Relaxed structures: Ti2Rh3Cu

Films of Ti2Rh3Cu with (10-10) faces were cut to different thicknesses. Each has the bulk's composition, and bare surfaces. Indices refer to the conventional cell of the ordered crystal (P-3m1). On the cubic axes of the simpler crystal in which Ti and Cu aren't told apart, (10-10) is of the type {211}. The in-plane lattice was held at the bulk's, and all atoms relaxed.

The (10-10) surface of Ti2Rh3Cu (P-3m1), 3.7 Å film, relaxed in r2SCAN:
12
Lattice="4.2821 0 0 0 10.5179 0 0 0 15.4594" pbc="T T F"
Cu 0 3.481 6.495
Rh 0 6.108 6.628
Ti 0 8.617 6.647
Rh 0 0.868 6.657
Ti 2.141 0 7.73
Ti 2.141 5.259 7.73
Rh 2.141 7.878 7.693
Rh 2.141 2.64 7.767
Ti 0 1.901 8.812
Rh 0 4.409 8.831
Rh 0 9.65 8.802
Cu 0 7.037 8.964

The (10-10) surface of Ti2Rh3Cu (P-3m1), 3.7 Å film, relaxed in PBEsol:
12
Lattice="4.2598 0 0 0 10.456 0 0 0 15.4594" pbc="T T F"
Cu 0 3.483 6.477
Ti 0 8.588 6.63
Rh 0 0.904 6.674
Rh 0 6.096 6.652
Ti 2.13 0 7.73
Ti 2.13 5.228 7.73
Rh 2.13 7.838 7.692
Rh 2.13 2.618 7.767
Ti 0 1.868 8.829
Rh 0 4.36 8.807
Rh 0 9.552 8.786
Cu 0 6.973 8.983

The (10-10) surface of Ti2Rh3Cu (P-3m1), 7.4 Å film, relaxed in r2SCAN:
24
Lattice="4.2821 0 0 0 10.5179 0 0 0 19.1485" pbc="T T F"
Cu 0 3.528 6.562
Rh 0 6.126 6.626
Ti 0 8.65 6.604
Rh 0 0.819 6.652
Ti 2.141 0.104 7.612
Ti 2.141 5.311 7.731
Rh 2.141 8.033 7.671
Rh 2.141 2.669 7.766
Ti 0 1.945 8.937
Cu 0 7.082 8.95
Rh 0 4.445 9.001
Rh 0 9.725 8.977
Rh 2.141 6.073 10.148
Rh 2.141 0.793 10.172
Cu 2.141 3.436 10.199
Ti 2.141 8.573 10.211
Ti 0 5.207 11.417
Rh 0 7.849 11.383
Rh 0 2.485 11.477
Ti 0 10.414 11.537
Ti 2.141 1.868 12.544
Rh 2.141 4.392 12.523
Rh 2.141 9.699 12.496
Cu 2.141 6.99 12.587

The (10-10) surface of Ti2Rh3Cu (P-3m1), 7.4 Å film, relaxed in PBEsol:
24
Lattice="4.2598 0 0 0 10.456 0 0 0 19.1485" pbc="T T F"
Cu 0 3.527 6.579
Ti 0 8.619 6.617
Rh 0 0.833 6.676
Rh 0 6.116 6.658
Ti 2.13 0.098 7.632
Rh 2.13 2.636 7.747
Ti 2.13 5.254 7.723
Rh 2.13 7.97 7.679
Ti 0 1.943 8.944
Rh 0 4.431 9.006
Cu 0 7.054 8.979
Rh 0 9.67 8.979
Rh 2.13 6.025 10.142
Rh 2.13 0.786 10.169
Cu 2.13 3.402 10.17
Ti 2.13 8.513 10.204
Ti 0 5.202 11.426
Rh 0 7.82 11.401
Rh 0 2.486 11.47
Ti 0 10.358 11.516
Ti 2.13 1.837 12.532
Rh 2.13 4.34 12.49
Rh 2.13 9.623 12.472
Cu 2.13 6.929 12.57

The (10-10) surface of Ti2Rh3Cu (P-3m1), 11.1 Å film, relaxed in r2SCAN:
36
Lattice="4.2821 0 0 0 10.5179 0 0 0 22.8376" pbc="T T F"
Cu 0 3.543 6.528
Rh 0 0.813 6.628
Rh 0 6.123 6.618
Ti 0 8.634 6.576
Ti 2.141 0.122 7.591
Rh 2.141 2.686 7.721
Rh 2.141 8.025 7.666
Ti 2.141 5.341 7.759
Ti 0 1.974 8.903
Rh 0 9.722 8.939
Rh 0 4.448 8.975
Cu 0 7.08 8.963
Rh 2.141 0.793 10.151
Cu 2.141 3.459 10.191
Rh 2.141 6.085 10.19
Ti 2.141 8.593 10.158
Ti 0 0 11.419
Rh 0 2.538 11.428
Ti 0 5.259 11.419
Rh 0 7.98 11.41
Rh 2.141 4.433 12.648
Cu 2.141 7.059 12.647
Ti 2.141 1.925 12.679
Rh 2.141 9.725 12.687
Rh 0 0.796 13.899
Cu 0 3.437 13.874
Rh 0 6.07 13.863
Ti 0 8.543 13.934
Ti 2.141 5.177 15.079
Rh 2.141 7.832 15.116
Rh 2.141 2.493 15.172
Ti 2.141 10.396 15.247
Rh 0 4.395 16.219
Rh 0 9.705 16.209
Ti 0 1.884 16.262
Cu 0 6.975 16.31

The (10-10) surface of Ti2Rh3Cu (P-3m1), 11.1 Å film, relaxed in PBEsol:
36
Lattice="4.2598 0 0 0 10.456 0 0 0 22.8376" pbc="T T F"
Cu 0 3.542 6.55
Rh 0 6.118 6.644
Ti 0 8.609 6.591
Rh 0 0.837 6.662
Ti 2.13 0.128 7.619
Rh 2.13 2.672 7.726
Rh 2.13 7.979 7.68
Ti 2.13 5.305 7.763
Ti 0 1.971 8.92
Rh 0 9.67 8.948
Rh 0 4.434 8.983
Cu 0 7.051 8.983
Rh 2.13 0.791 10.158
Cu 2.13 3.438 10.19
Rh 2.13 6.048 10.197
Ti 2.13 8.542 10.162
Ti 0 0 11.419
Rh 0 2.526 11.424
Ti 0 5.228 11.419
Rh 0 7.93 11.413
Rh 2.13 4.408 12.64
Cu 2.13 7.018 12.647
Ti 2.13 1.914 12.676
Rh 2.13 9.665 12.679
Rh 0 0.786 13.89
Cu 0 3.405 13.854
Rh 0 6.022 13.855
Ti 0 8.485 13.918
Ti 2.13 5.151 15.074
Rh 2.13 7.784 15.112
Rh 2.13 2.477 15.157
Ti 2.13 10.328 15.219
Ti 0 1.847 16.247
Rh 0 4.338 16.193
Rh 0 9.619 16.175
Cu 0 6.914 16.288
